Relaxed structures: HfTi3N4

The amount of O in HfTi3N4 was varied, by putting it in place of one N atom (next to 1 Hf and 5 Ti) in cells of 32, 16 and 8 atoms. In each cell the atoms and the lattice relaxed.

O substituting for N (next to 1 Hf and 5 Ti) in HfTi3N4 (Cmmm), 6.25% O, relaxed in r2SCAN (VASP):
{"group": "Fmm2", "cell": {"a": 6.134, "b": 12.213, "c": 17.275}, "sites": [["Hf", "4a", 0, 0, 0.0025], ["Hf", "4a", 0, 0, 0.5008], ["Hf", "8c", 0, 0.2499, 0.7496], ["N", "4a", 0, 0, 0.1265], ["N", "4a", 0, 0, 0.374], ["N", "4a", 0, 0, 0.6262], ["N", "8c", 0, 0.2462, 0.8766], ["N", "8c", 0, 0.2498, 0.1234], ["N", "16e", 0.249, 0.1273, 0.9997], ["N", "16e", 0.2491, 0.1215, 0.7505], ["O", "4a", 0, 0, 0.8747], ["Ti", "4a", 0, 0, 0.2493], ["Ti", "4a", 0, 0, 0.7442], ["Ti", "8c", 0, 0.2494, 0.4999], ["Ti", "16e", 0.2393, 0.132, 0.3753], ["Ti", "16e", 0.2493, 0.1248, 0.6252]]}

O substituting for N (next to 1 Hf and 5 Ti) in HfTi3N4 (Cmmm), 6.25% O, relaxed in PBEsol (VASP):
{"group": "Fmm2", "cell": {"a": 6.088, "b": 12.128, "c": 17.147}, "sites": [["Hf", "4a", 0, 0, 0.0021], ["Hf", "4a", 0, 0, 0.5007], ["Hf", "8c", 0, 0.2499, 0.7496], ["N", "4a", 0, 0, 0.1268], ["N", "4a", 0, 0, 0.3735], ["N", "4a", 0, 0, 0.6267], ["N", "8c", 0, 0.2464, 0.877], ["N", "8c", 0, 0.2498, 0.1229], ["N", "16e", 0.2491, 0.1208, 0.7505], ["N", "16e", 0.2491, 0.1283, 0.9998], ["O", "4a", 0, 0, 0.8741], ["Ti", "4a", 0, 0, 0.2495], ["Ti", "4a", 0, 0, 0.7446], ["Ti", "8c", 0, 0.2494, 0.4999], ["Ti", "16e", 0.2395, 0.1317, 0.3753], ["Ti", "16e", 0.2496, 0.1248, 0.6251]]}

O substituting for N (next to 1 Hf and 5 Ti) in HfTi3N4 (Cmmm), 12.5% O, relaxed in r2SCAN (VASP):
16
Lattice="0 0 -6.1178 -4.3239 3.0704 3.0589 4.3239 3.0704 -3.0589" pbc="T T T"
N 4.317 3.068 -7.683
Ti 2.151 3.157 -7.562
N 2.127 1.535 -6.118
Ti 0.116 4.606 -6.118
Ti 2.151 3.157 -4.674
N -0.007 3.072 -4.624
N 4.317 3.068 -4.552
Ti -2.173 2.984 -4.503
N -2.16 1.535 -3.059
Hf -0.02 1.535 -3.059
Hf -0.011 4.606 -3.059
Ti -2.173 2.984 -1.615
N -0.007 3.072 -1.493
N -2.144 1.535 0
Ti -0.008 1.535 0
O -2.153 4.606 0

O substituting for N (next to 1 Hf and 5 Ti) in HfTi3N4 (Cmmm), 12.5% O, relaxed in PBEsol (VASP):
16
Lattice="0 0 -6.0744 -4.2919 3.0476 3.0372 4.2919 3.0476 -3.0372" pbc="T T T"
N 4.284 3.045 -7.639
Ti 2.136 3.13 -7.512
N 2.106 1.524 -6.074
Ti 0.107 4.571 -6.074
N 2.138 4.571 -6.074
N -0.008 3.05 -4.602
Ti 2.136 3.13 -4.636
Ti -2.156 2.966 -4.475
N 4.284 3.045 -4.51
Hf -0.017 1.524 -3.037
Hf -0.01 4.571 -3.037
Ti -2.156 2.966 -1.599
N -0.008 3.05 -1.472
N -2.122 1.524 0
Ti -0.008 1.524 0
O -2.125 4.571 0

O substituting for N (next to 1 Hf and 5 Ti) in HfTi3N4 (Cmmm), 25% O, relaxed in r2SCAN (VASP):
8
Lattice="0 3.0824 0 -4.3308 0 3.0604 4.3308 0 3.0604" pbc="T T T"
N -0.013 0 1.495
Ti -2.187 0 1.679
Ti -4.221 1.541 3.06
N -2.172 1.541 3.06
Hf -0.035 1.541 3.06
O 2.166 1.541 3.06
Ti -2.187 0 4.442
N -0.013 0 4.626

O substituting for N (next to 1 Hf and 5 Ti) in HfTi3N4 (Cmmm), 25% O, relaxed in PBEsol (VASP):
8
Lattice="0 3.0579 0 -4.2944 0 3.0414 4.2944 0 3.0414" pbc="T T T"
N -0.015 0 1.474
Ti -2.166 0 1.663
Ti -4.196 1.529 3.041
N -2.163 1.529 3.041
Hf -0.03 1.529 3.041
O 2.161 1.529 3.041
Ti -2.166 0 4.42
N -0.015 0 4.608
